Relaxed structures: Ti3TaAl2N2

The Ti and Ta atoms of Ti3TaAl2N2 were arranged in different patterns on the sites that they share. All patterns used one cell of 16 atoms with 8 of these sites, and the atoms and the lattice relaxed.

Ti3TaAl2N2 (P3m1), relaxed in PBEsol (Quantum ESPRESSO):
{"group": "P3m1", "cell": {"a": 2.972, "c": 13.667}, "sites": [["Al", "1a", 0, 0, 0.8393], ["Al", "1c", "2/3", "1/3", 0.345], ["N", "1b", "1/3", "2/3", 0.0841], ["N", "1b", "1/3", "2/3", 0.5921], ["Ta", "1a", 0, 0, 0.1799], ["Ti", "1a", 0, 0, 0.5073], ["Ti", "1c", "2/3", "1/3", 0.0014], ["Ti", "1c", "2/3", "1/3", 0.676]]}

Ti3TaAl2N2 (P-3m1), P-3m1 order with 17% unlike pairs, relaxed in PBEsol (Quantum ESPRESSO):
{"group": "P-3m1", "cell": {"a": 2.972, "c": 27.326}, "sites": [["Al", "2d", "1/3", "2/3", 0.3762], ["Al", "2d", "1/3", "2/3", 0.8767], ["N", "1a", 0, 0, 0], ["N", "1b", 0, 0, 0.5], ["N", "2c", 0, 0, 0.2538], ["Ta", "2d", "1/3", "2/3", 0.2059], ["Ti", "2d", "1/3", "2/3", 0.0423], ["Ti", "2d", "1/3", "2/3", 0.5421], ["Ti", "2d", "1/3", "2/3", 0.7049]]}

Ti3TaAl2N2 (P-6m2), relaxed in PBEsol (Quantum ESPRESSO):
{"group": "P-6m2", "cell": {"a": 2.975, "c": 27.296}, "sites": [["Al", "1e", "2/3", "1/3", 0], ["Al", "1f", "2/3", "1/3", 0.5], ["Al", "2g", 0, 0, 0.2475], ["N", "2h", "1/3", "2/3", 0.1236], ["N", "2h", "1/3", "2/3", 0.3698], ["Ta", "2g", 0, 0, 0.4177], ["Ti", "2g", 0, 0, 0.0816], ["Ti", "2i", "2/3", "1/3", 0.1657], ["Ti", "2i", "2/3", "1/3", 0.3285]]}

Ti3TaAl2N2 (P-3m1), P-3m1 order with 0% unlike pairs, relaxed in r2SCAN (VASP):
{"group": "P-3m1", "cell": {"a": 2.971, "c": 27.723}, "sites": [["Al", "2d", "1/3", "2/3", 0.1232], ["Al", "2d", "1/3", "2/3", 0.6307], ["N", "1a", 0, 0, 0], ["N", "1b", 0, 0, 0.5], ["N", "2c", 0, 0, 0.2461], ["Ta", "2d", "1/3", "2/3", 0.4501], ["Ti", "2d", "1/3", "2/3", 0.2888], ["Ti", "2d", "1/3", "2/3", 0.796], ["Ti", "2d", "1/3", "2/3", 0.9577]]}

Ti3TaAl2N2 (P-3m1), P-3m1 order with 0% unlike pairs, relaxed in PBEsol (Quantum ESPRESSO):
{"group": "P-3m1", "cell": {"a": 2.958, "c": 27.509}, "sites": [["Al", "2d", "1/3", "2/3", 0.1232], ["Al", "2d", "1/3", "2/3", 0.6307], ["N", "1a", 0, 0, 0], ["N", "1b", 0, 0, 0.5], ["N", "2c", 0, 0, 0.2461], ["Ta", "2d", "1/3", "2/3", 0.4505], ["Ti", "2d", "1/3", "2/3", 0.2884], ["Ti", "2d", "1/3", "2/3", 0.7956], ["Ti", "2d", "1/3", "2/3", 0.9582]]}
